Crystal record: Sc3AlO (Pmmm)

Sc3AlO was built from Sc3InO (Pmmm) by replacing In by Al.

The geometry is from r2SCAN (our DFT code, 500 eV cutoff) under symmetry constraints. Values from PBEsol (our DFT code) follow a separate relaxation.

Computing times, on virtual CPUs of a shared AMD EPYC server
Method | k-points | One run
r2SCAN (our DFT code) | 12×9×6 | 38 s on 1 CPU
PBEsol (our DFT code) | 12×9×6 | 29 s on 1 CPU
MS2 (VASP) | 12×9×6 | not given
r2SCAN-L (VASP) | 12×9×6 | not given
HSE06 (our DFT code) | 10×7×5 | 61 s on 2 CPUs
HISS (our DFT code) | 10×7×5 | 66 s on 2 CPUs
One run is the wall time to compute the 5-atom cell from scratch, at fixed geometry with those k-points, plus any analysis of its bands, orbitals and charges, which differs between methods.

The plasma energy is the unscreened one, from the bands' slopes on the Fermi surface, which was sampled on a fine grid of its own, and not on the k-mesh. It is not the plasmon's energy, which is shifted by transitions between bands. Among metals that have been measured, Drude fits to optical data mostly come within 10% of such values for simple and noble metals. They are up to about 40% lower for transition metals and their compounds, and lower still for strongly correlated ones. The mean over directions is a root mean square. The resistivity is only the part that phonons cause in a perfect, ordered crystal, by the Boltzmann equation with harmonic phonons and no thermal expansion. In tests, half of 74 compounds measured 1.1 to 2 times r2SCAN's value, or 1.2 to 2.1 times PBEsol's, in part from their defects. A quarter measured more, carbides often several times as much, and a few about a third less than was computed. Oxides are less sure: in IrO₂, both functionals give only about a quarter of a clean crystal's value. The mean over directions is the inverse of the mean conductivity, and is near a polycrystal's value.

The crystal is orthorhombic (Pmmm). Its primitive cell in extended XYZ format, in Å:
5
Lattice="3.2756 0 0 0 4.2483 0 0 0 6.1589" pbc="T T T"
O 0 2.124 0
Sc 0 0 0
Sc 1.638 2.124 1.541
Sc 1.638 2.124 4.618
Al 0 0 3.079

Method | Formation energy (eV/atom) | Volume per atom (Å³) | Resistivity from phonons at 300 K (mean over directions), in μΩ cm | Drude plasma energy (mean over directions), in eV
r2SCAN | −1.494 | 17.14 | 29.6 | 3.43
PBEsol | −1.444 | 16.71 | 27.0 | 3.44

It has no band gap in r2SCAN, and the states at the Fermi level are mainly Sc d. It has none in HSE06 or HISS either.

At 0 K, r2SCAN finds no imaginary vibration in a supercell of 120 atoms, though the machine-learned potential MACE-MPA-0 finds it unstable, with imaginary vibration in a supercell of 80 atoms (down to 55i cm⁻¹).